NiCuAl2 (R3m)

NiCuAl2 was modelled from NiAgAl2 (R3m; itself made from Al by substitution) by replacing Ag by Cu.

The geometry is from PBE (VASP, 500 eV cutoff) under symmetry constraints. Values from the machine-learned potential PET-OMat-S follow a separate relaxation.

Computing times, on virtual CPUs of a shared server
Method | k-points | One run
PBE (VASP) | 13×13×13 | 84 s on 1 CPU
r2SCAN (VASP) | 13×13×13 | 11 min on 1 CPU
PET-OMat-S | n/a | under 1 s on 1 CPU
One run is the wall time to compute the 4-atom cell from scratch, at fixed geometry with those k-points, plus any analysis of its bands, orbitals and charges, which differs between methods.

The properties listed below are for a state with no moment on Ni. The plasma energy is the unscreened one, from the bands' slopes on the Fermi surface, which was sampled on a fine grid of its own, and not on the k-mesh. It is not the plasmon's energy, which is shifted by transitions between bands. Among metals that have been measured, Drude fits to optical data mostly come within 10% of such values for simple and noble metals. They are up to about 40% lower for transition metals and their compounds, and lower still for strongly correlated ones. The mean over directions is a root mean square. The product ρλ of resistivity and mean free path follows from the Fermi surface alone, which was sampled on a fine grid of its own, and not on the k-mesh. It assumes one mean free path λ for all electrons, and gives neither ρ nor λ by itself. The smaller it is, the less resistivity a thin film's or wire's surfaces add. As a guide to real films it is rough: among metals that have been measured, fits to resistivity against thickness match it for some, and are larger for most, at times tenfold. The mean over directions is a harmonic one.

Trigonal, R3m (No. 160, hexagonal axes), with a = 2.761 Å, c = 24.621 Å
Al 3a (0, 0, 0.0044), 3a (0, 0, 0.2419)
Ni 3a (0, 0, 0.5005)
Cu 3a (0, 0, 0.7532)

Method | Formation energy (eV/atom) | Volume per atom (Å³) | Drude plasma energy (mean over directions), in eV | Resistivity times mean free path, ρλ (mean over directions), in 10⁻¹⁶ Ω m²
PBE | −0.121 | 13.55 | 5.88 | 10.04
PET-OMat-S | −0.124 | 13.37 | n/a | n/a

It has no band gap in PBE.

At 0 K, PET-OMat-S finds no imaginary vibration in a supercell of 64 atoms.